Relaxed structures: SiC

In SiC, every C atom was replaced by Ge or Sn. Each began in the structure of SiC, and the atoms and the lattice relaxed within its symmetry.

SiGe (R3m), relaxed in PBE:
{"group": "R3m", "cell": {"a": 3.953, "c": 48.59}, "sites": [["Ge", "3a", 0, 0, 0.0001], ["Ge", "3a", 0, 0, 0.1335], ["Ge", "3a", 0, 0, 0.3999], ["Ge", "3a", 0, 0, 0.5998], ["Ge", "3a", 0, 0, 0.8666], ["Si", "3a", 0, 0, 0.0499], ["Si", "3a", 0, 0, 0.1834], ["Si", "3a", 0, 0, 0.4502], ["Si", "3a", 0, 0, 0.6501], ["Si", "3a", 0, 0, 0.9165]]}

SiSn (R3m), relaxed in PBE:
{"group": "R3m", "cell": {"a": 4.287, "c": 52.651}, "sites": [["Si", "3a", 0, 0, 0.0835], ["Si", "3a", 0, 0, 0.3499], ["Si", "3a", 0, 0, 0.5499], ["Si", "3a", 0, 0, 0.8167], ["Si", "3a", 0, 0, 0.9501], ["Sn", "3a", 0, 0, 0.1334], ["Sn", "3a", 0, 0, 0.4001], ["Sn", "3a", 0, 0, 0.6001], ["Sn", "3a", 0, 0, 0.8665], ["Sn", "3a", 0, 0, 0.9999]]}
